Tetragonal Sc6Au4AlIn from first principles

This crystal was modelled from Sc3Cu2Al (P4/mmm) by replacing 50% of the Al by In in an ordered pattern, then replacing Cu by Au.

We optimised the atoms and lattice with plane-wave r2SCAN, keeping the symmetry. For comparison we relaxed it with the hybrid HSE06, PBEsol and the machine-learned potential PET-OMat-S.

Computing times, on virtual CPUs of a shared AMD EPYC server
Method | k-points | One run
r2SCAN | 8×8×8 | 2.1 min on 1 CPU
PBEsol | 8×8×8 | 72 s on 1 CPU
r2SCAN+rVV10 | 8×8×8 | 54 s on 2 CPUs
HISS | 8×8×8 | 85 s on 16 CPUs
HSE06 | 8×8×8 | 61 s on 16 CPUs
PET-OMat-S | n/a | under 1 s on 1 CPU
One run is the wall time to compute the 12-atom cell from scratch, at fixed geometry with those k-points, plus any analysis of its bands, orbitals and charges, which differs between methods.

HSE06 tends to make a metal's bands too wide and its moments too large, so a GGA is often nearer to measurement. The density of states is a broadened average over interpolated bands, and can be 20% or more from the value at the Fermi level itself.

The crystal is tetragonal, I4/mmm (No. 139), with a = 4.821 Å, c = 20.582 Å. Its sites are In 2b (0, 0, 1/2); Al 2a (0, 0, 0); Sc 4d (0, 1/2, 1/4), 8g (0, 1/2, 0.0883); Au 4e (0, 0, 0.3331), 4e (0, 0, 0.1626).

At 0 K, r2SCAN finds a vibration that is very soft or unstable, though PBEsol finds no imaginary vibration at the zone centre.

Property | r2SCAN | HSE06 | PBEsol | PET-OMat-S
Formation energy (eV/atom) | −0.754 | −0.737 | −0.710 | −0.689
Volume per atom (Å³) | 19.93 | 20.06 | 19.42 | 20.25
Bulk modulus (GPa) | n/a | n/a | 100 | 88
Density of states within 0.4 eV of E_F (states/eV per atom) | 0.65 | 0.45 | 0.76 | n/a
Shear modulus (GPa) | n/a | n/a | 38 | 33
Debye temperature from elasticity (K) | n/a | n/a | 262 | 244
Highest phonon at Γ (cm⁻¹) | 282 | n/a | 281 | 269

It has no band gap in r2SCAN, and the states at the Fermi level are mainly Sc d. It has none in HISS or HSE06 either.